Cubic Zr3ScRu4 from first principles

Zr3ScRu4 was built from ZrRu (Pm-3m) by replacing 25% of the Zr by Sc in an ordered pattern.

Method
The geometry is from PBEsol (Quantum ESPRESSO, 40 Ry cutoff) under symmetry constraints. Values from the machine-learned potential PET-OMAD-S follow a separate relaxation.

Computing times, on virtual CPUs of a shared Intel Xeon server
Method | k-points | One run
PBEsol (Quantum ESPRESSO) | 8×8×8 | 1.7 min on 4 CPUs
PET-OMAD-S | n/a | under 1 s on 1 CPU
One run is the wall time to compute the 8-atom cell from scratch, at fixed geometry with those k-points, plus any analysis of its bands, orbitals and charges, which differs between methods.

The thermal expansion is from quasi-harmonic theory to first order, for the perfect crystal. Against 85 measured crystals, PBEsol's mean coefficient was typically 8% off in insulators and 12% in metals, mostly too low, and one time in ten a quarter off or more. The phonons were computed in supercells, with k-meshes of their own and a smearing of 0.3 eV. The learned potential's expansion is only a rough guide: typically 10% off PBEsol's, and at times a third or more. A metal's electrons add a small part, which the learned potential leaves out. The heat capacity is that of harmonic phonons and any free electrons at the static lattice, with the work of expansion. Against 97 measured crystals, PBEsol's heat capacity was typically 1.5% off, and one time in ten 5% or more.

Structure
data_Zr3ScRu4
_symmetry_space_group_name_H-M 'Im-3m'
_symmetry_Int_Tables_number 229
_cell_length_a 6.431
_cell_length_b 6.431
_cell_length_c 6.431
_cell_angle_alpha 90
_cell_angle_beta 90
_cell_angle_gamma 90
loop_
_atom_site_label
_atom_site_fract_x
_atom_site_fract_y
_atom_site_fract_z
Sc1 0 0 0
Zr1 0 0 0.5
Ru1 0.25 0.25 0.25

Properties
Method | Formation energy (eV/atom) | Volume per atom (Å³) | Mean linear thermal expansion coefficient at 300 K (10⁻⁶/K) | Heat capacity at constant pressure at 300 K (J/(K·mol of atoms))
PBEsol | −0.651 | 16.62 | 6.74 | 23.8
PET-OMAD-S | −0.660 | 16.55 | 7.53 | 23.6

It has no band gap in PBEsol, and the states at the Fermi level are mainly Ru d, Zr d and Ru p.

Stability
At 0 K, PBEsol finds no imaginary vibration at the zone centre. Its PBEsol energy of mixing from ZrRu and ScRu in the Pm-3m structure is −50 meV/atom.